Relaxed structures: NiCdO4

In NiCdO4, every Cd atom was replaced by Zn or Hg. Each began in the structure of NiCdO4, and the atoms and the lattice relaxed within its symmetry.

NiZnO4 (Amm2), held on the lattice of NiCdO4, spin-polarized, relaxed in rev-vdW-DF2 (VASP):
{"group": "Amm2", "cell": {"a": 3.699, "b": 3.035, "c": 11.459}, "sites": [["Ni", "2a", 0, 0, 0.8404], ["O", "2a", 0, 0, 0.2304], ["O", "2a", 0, 0, 0.4526], ["O", "2b", 0.5, 0, 0.5256], ["O", "2b", 0.5, 0, 0.8001], ["Zn", "2b", 0.5, 0, 0.1509]]}
